Trigonal GeSb2SeTe3 from first principles

The starting structure is that of GeSb2Te4 (R3m), with 1/4 of the Te replaced by Se in one ordered arrangement.

How was it computed?
rVV10: plane-wave DFT (our DFT code), gave the structure
HSE06: hybrid DFT (our DFT code), at the rVV10 geometry

Computing times, on virtual CPUs of a shared Intel Xeon (Granite Rapids) server
Method | k-points | One run
rVV10 (our DFT code) | 7×7×7 | 96 s on 2 CPUs
r2SCAN+rVV10 (VASP) | 7×7×7 | not given
HSE06 (our DFT code) | 4×4×4 | 5.3 min on 2 CPUs
One run is the wall time to compute the 7-atom cell from scratch, at fixed geometry with those k-points, plus any analysis of its bands, orbitals and charges, which differs between methods.

Spin-orbit coupling is left out of the properties listed below, though the crystal holds Te. In rVV10, the valence edge lies off the points of symmetry and was only roughly located, which at times puts the hole mass 10% or more off. The geometry comes from the rVV10 functional, which tends to make lattice constants too large, by up to about 3%.

Where are the atoms?
The crystal is trigonal (R3m). Its primitive cell in POSCAR format:
GeSb2SeTe3
1.0
2.1441 1.2379 13.7064
-2.1441 1.2379 13.7064
0 -2.4758 13.7064
Ge Se Sb Te
1 1 2 3
Direct
0.4348 0.4348 0.4348
0.1307 0.1307 0.1307
0.5691 0.5691 0.5691
0.0033 0.0033 0.0033
0.8602 0.8602 0.8602
0.2882 0.2882 0.2882
0.7138 0.7138 0.7138

Ge has 3 Se at 2.75 and 3 Te at 3.34 Å; Sb has 6 Te at 3.02 to 3.28 Å.

What does the calculation predict?
Band gap (eV): rVV10 gives 0.33, HSE06 gives 0.61
Formation energy (eV/atom): rVV10 gives −0.131
Volume per atom (Å³): rVV10 gives 31.18
Harmonic-mean electron mass (m_e): rVV10 gives 0.130
Harmonic-mean hole mass (m_e): rVV10 gives 0.18
Highest TO phonon at Γ (cm⁻¹): rVV10 gives 166

In rVV10 the gap is indirect; the valence edge is mainly Te p and Se p.

What is known of its stability?
At 0 K, rVV10 finds no imaginary vibration at the zone centre.